Relaxed structures: Ca6Sn2O

Films of Ca6Sn2O were cut with (0001), (10-10) or (10-11) faces. Each has the bulk's composition, and bare surfaces. Indices refer to the conventional cell of the ordered crystal (P-3m1). The in-plane lattice was held at the bulk's, and all atoms relaxed.

Ca6Sn2O (P-3m1), relaxed in r2SCAN+D3(BJ)-ATM:
{"group": "P-3m1", "cell": {"a": 6.896, "c": 5.659}, "sites": [["Ca", "6i", 0.1635, 0.3269, 0.242], ["O", "1a", 0, 0, 0], ["Sn", "2d", "1/3", "2/3", 0.7499]]}

The (0001) surface of Ca6Sn2O (P-3m1), 11.3 Å film, relaxed in r2SCAN:
18
Lattice="6.9366 0 0 -3.4683 6.0072 0 0 0 21.4498" pbc="T T F"
Ca 0 1.994 6.489
Ca -1.741 5.01 6.489
Ca 1.741 5.01 6.489
Sn 3.468 2.002 6.623
O 0 0 7.722
Ca 1.708 0.986 9.256
Ca 5.228 0.986 9.256
Sn 0 4.005 9.281
Ca 3.468 4.035 9.256
Ca 0 1.973 12.193
Sn 3.468 2.002 12.169
Ca -1.76 5.021 12.193
Ca 1.76 5.021 12.193
O 0 0 13.728
Sn 0 4.005 14.827
Ca 1.727 0.997 14.961
Ca 5.21 0.997 14.961
Ca 3.468 4.013 14.961

The (0001) surface of Ca6Sn2O (P-3m1), 11.3 Å film, relaxed in PBEsol:
18
Lattice="6.8706 0 0 -3.4353 5.9501 0 0 0 21.4498" pbc="T T F"
Ca 0 1.964 6.518
Ca -1.735 4.968 6.518
Ca 1.735 4.968 6.518
Sn 3.435 1.983 6.662
O 0 0 7.775
Ca 1.694 0.978 9.273
Ca 5.176 0.978 9.273
Sn 0 3.967 9.281
Ca 3.435 3.994 9.273
Ca 0 1.957 12.176
Sn 3.435 1.983 12.169
Ca -1.741 4.972 12.176
Ca 1.741 4.972 12.176
O 0 0 13.674
Sn 0 3.967 14.788
Ca 1.701 0.982 14.932
Ca 5.17 0.982 14.932
Ca 3.435 3.986 14.932

The (0001) surface of Ca6Sn2O (P-3m1), 11.3 Å film, relaxed in r2SCAN+D3(BJ)-ATM:
18
Lattice="6.896 0 0 -3.448 5.9721 0 0 0 21.4498" pbc="T T F"
Ca 0 1.984 6.503
Ca -1.73 4.98 6.503
Ca 1.73 4.98 6.503
Sn 3.448 1.991 6.632
O 0 0 7.743
Ca 1.7 0.981 9.267
Ca 5.196 0.981 9.267
Sn 0 3.981 9.294
Ca 3.448 4.009 9.267
Ca 0 1.963 12.183
Sn 3.448 1.991 12.156
Ca -1.748 4.991 12.183
Ca 1.748 4.991 12.183
O 0 0 13.707
Sn 0 3.981 14.817
Ca 1.718 0.992 14.946
Ca 5.178 0.992 14.946
Ca 3.448 3.988 14.946

The (10-10) surface of Ca6Sn2O (P-3m1), 11.9 Å film, relaxed in r2SCAN:
18
Lattice="6.9366 0 0 0 5.6939 0 0 0 22.9145" pbc="T T F"
Ca 3.468 4.375 6.45
Sn 0 4.285 6.681
Ca 1.634 1.378 7.482
Ca 5.302 1.378 7.482
O 3.468 0.01 8.371
Ca 1.748 4.326 9.429
Ca 5.189 4.326 9.429
Ca 3.468 1.353 10.381
Sn 0 1.44 10.524
Sn 3.468 4.254 12.391
Ca 0 4.341 12.533
Ca 1.721 1.368 13.485
Ca 5.216 1.368 13.485
O 0 5.684 14.544
Ca 1.834 4.316 15.432
Ca 5.103 4.316 15.432
Sn 3.468 1.409 16.233
Ca 0 1.319 16.464

The (10-10) surface of Ca6Sn2O (P-3m1), 11.9 Å film, relaxed in PBEsol:
18
Lattice="6.8706 0 0 0 5.6344 0 0 0 22.9145" pbc="T T F"
Ca 3.435 4.332 6.497
Sn 0 4.233 6.734
Ca 1.623 1.366 7.508
Ca 5.248 1.366 7.508
O 3.435 0.011 8.398
Ca 1.727 4.28 9.46
Ca 5.144 4.28 9.46
Ca 3.435 1.343 10.392
Sn 0 1.425 10.524
Sn 3.435 4.21 12.391
Ca 0 4.292 12.523
Ca 1.709 1.355 13.455
Ca 5.162 1.355 13.455
O 0 5.623 14.517
Ca 1.813 4.268 15.407
Ca 5.058 4.268 15.407
Sn 3.435 1.401 16.18
Ca 0 1.302 16.417

The (10-10) surface of Ca6Sn2O (P-3m1), 11.9 Å film, relaxed in r2SCAN+D3(BJ)-ATM:
18
Lattice="6.896 0 0 0 5.659 0 0 0 22.9145" pbc="T T F"
Ca 3.448 4.348 6.459
Sn 0 4.256 6.692
Ca 1.624 1.372 7.499
Ca 5.272 1.372 7.499
O 3.448 0.01 8.385
Ca 1.736 4.297 9.439
Ca 5.16 4.297 9.439
Ca 3.448 1.347 10.393
Sn 0 1.434 10.528
Sn 3.448 4.225 12.386
Ca 0 4.312 12.522
Ca 1.712 1.362 13.476
Ca 5.184 1.362 13.476
O 0 5.649 14.53
Ca 1.824 4.287 15.416
Ca 5.072 4.287 15.416
Sn 3.448 1.403 16.223
Ca 0 1.311 16.456

The (10-11) surface of Ca6Sn2O (P-3m1), 12.3 Å film, relaxed in r2SCAN:
27
Lattice="8.9742 0.0003 0 -2.681 6.3975 0 0 0 24.5024" pbc="T T F"
Ca 2.94 3.08 6.572
Ca 1.576 6.334 6.572
Ca 6.577 2.756 7.361
Sn 4.51 5.65 7.872
O 3.318 1.391 7.986
Ca 1.234 0.517 8.285
Sn 0.261 3.87 8.534
Ca 4.456 0.087 9.76
Ca 3.187 3.116 9.76
Ca 7.654 1.355 10.583
Ca 6.333 4.506 10.583
Sn 1.815 0.761 11.874
Ca 0.46 3.953 11.858
O 7.224 3.027 12.251
Ca 5.013 2.101 12.644
Sn 3.658 5.294 12.628
Ca 8.115 1.548 13.919
Ca 6.794 4.699 13.919
Ca 2.287 2.938 14.742
Ca 1.018 5.967 14.742
Sn 5.213 2.184 15.968
Ca 4.24 5.537 16.218
O 2.155 4.664 16.516
Sn 0.964 0.404 16.63
Ca -1.103 3.298 17.141
Ca 2.533 2.975 17.931
Ca 1.216 6.118 17.931

The (10-11) surface of Ca6Sn2O (P-3m1), 12.3 Å film, relaxed in PBEsol:
27
Lattice="8.8855 -0.0012 0 -2.6555 6.3367 0 0 0 24.5024" pbc="T T F"
Ca 2.904 3.049 6.615
Ca 1.555 6.268 6.615
Ca 6.486 2.718 7.43
Sn 4.457 5.592 7.922
O 3.291 1.379 8.022
Ca 1.219 0.511 8.312
Sn 0.255 3.831 8.576
Ca 4.413 0.08 9.792
Ca 3.152 3.09 9.792
Ca 7.589 1.34 10.596
Ca 6.277 4.471 10.596
Sn 1.8 0.754 11.882
Ca 0.459 3.917 11.867
O 7.152 2.997 12.251
Ca 4.96 2.078 12.636
Sn 3.618 5.241 12.621
Ca 8.027 1.524 13.906
Ca 6.715 4.655 13.906
Ca 2.267 2.905 14.71
Ca 1.005 5.916 14.71
Sn 5.164 2.164 15.926
Ca 4.199 5.485 16.19
O 2.128 4.616 16.481
Sn 0.962 0.403 16.58
Ca -1.068 3.277 17.072
Ca 2.515 2.946 17.888
Ca 1.209 6.064 17.888

The (10-11) surface of Ca6Sn2O (P-3m1), 12.3 Å film, relaxed in r2SCAN+D3(BJ)-ATM:
27
Lattice="8.9207 -0.0002 0 -2.6653 6.3601 0 0 0 24.5024" pbc="T T F"
Ca 2.904 3.06 6.585
Ca 1.553 6.285 6.585
Ca 6.513 2.729 7.392
Sn 4.477 5.615 7.891
O 3.306 1.385 8.005
Ca 1.222 0.512 8.306
Sn 0.246 3.842 8.556
Ca 4.433 0.084 9.772
Ca 3.169 3.101 9.772
Ca 7.61 1.347 10.59
Ca 6.297 4.481 10.59
Sn 1.809 0.758 11.88
Ca 0.465 3.933 11.864
O 7.181 3.009 12.251
Ca 4.976 2.085 12.639
Sn 3.632 5.261 12.623
Ca 8.064 1.537 13.913
Ca 6.751 4.671 13.913
Ca 2.272 2.917 14.73
Ca 1.008 5.934 14.73
Sn 5.195 2.177 15.947
Ca 4.218 5.506 16.196
O 2.135 4.633 16.497
Sn 0.963 0.404 16.612
Ca -1.072 3.289 17.11
Ca 2.537 2.958 17.918
Ca 1.223 6.094 17.918
